Relaxed structures: TiCo2NiAl2

In TiCo2NiAl2, every Ni atom was replaced by Cu or Pt. Each began in the structure of TiCo2NiAl2, and the atoms and the lattice relaxed within its symmetry.

TiCo2NiAl2 (Amm2), relaxed in PBEsol (VASP):
{"group": "Amm2", "cell": {"a": 2.873, "b": 4.064, "c": 12.22}, "sites": [["Al", "2a", 0, 0, 0.3338], ["Al", "2a", 0, 0, 0.9991], ["Co", "2b", 0.5, 0, 0.1662], ["Co", "2b", 0.5, 0, 0.8294], ["Ni", "2b", 0.5, 0, 0.5009], ["Ti", "2a", 0, 0, 0.6706]]}

TiCo2CuAl2 (Amm2), relaxed in PBEsol (VASP):
{"group": "Amm2", "cell": {"a": 2.88, "b": 4.091, "c": 12.436}, "sites": [["Al", "2a", 0, 0, 0.0007], ["Al", "2a", 0, 0, 0.3309], ["Co", "2b", 0.5, 0, 0.1684], ["Co", "2b", 0.5, 0, 0.8299], ["Cu", "2b", 0.5, 0, 0.4963], ["Ti", "2a", 0, 0, 0.6738]]}

TiCo2PtAl2 (Amm2), spin-polarized, relaxed in PBEsol (VASP):
{"group": "Amm2", "cell": {"a": 3.123, "b": 4.061, "c": 12.136}, "sites": [["Al", "2a", 0, 0, 0.0006], ["Al", "2a", 0, 0, 0.3275], ["Co", "2b", 0.5, 0, 0.1664], ["Co", "2b", 0.5, 0, 0.8301], ["Pt", "2b", 0.5, 0, 0.4988], ["Ti", "2a", 0, 0, 0.6765]]}

TiCo2PtAl2 (Amm2), held on the lattice of TiCo2NiAl2, spin-polarized, relaxed in r2SCAN (VASP):
{"group": "Amm2", "cell": {"a": 2.879, "b": 4.073, "c": 12.254}, "sites": [["Al", "2a", 0, 0, 0.3259], ["Al", "2a", 0, 0, 0], ["Co", "2b", 0.5, 0, 0.1642], ["Co", "2b", 0.5, 0, 0.8351], ["Pt", "2b", 0.5, 0, 0.4984], ["Ti", "2a", 0, 0, 0.6763]]}

TiCo2PtAl2 (Amm2), held on the lattice of TiCo2NiAl2, spin-polarized, relaxed in PBEsol (VASP):
{"group": "Amm2", "cell": {"a": 2.873, "b": 4.064, "c": 12.22}, "sites": [["Al", "2a", 0, 0, 0.0003], ["Al", "2a", 0, 0, 0.3258], ["Co", "2b", 0.5, 0, 0.1654], ["Co", "2b", 0.5, 0, 0.8321], ["Pt", "2b", 0.5, 0, 0.4984], ["Ti", "2a", 0, 0, 0.678]]}
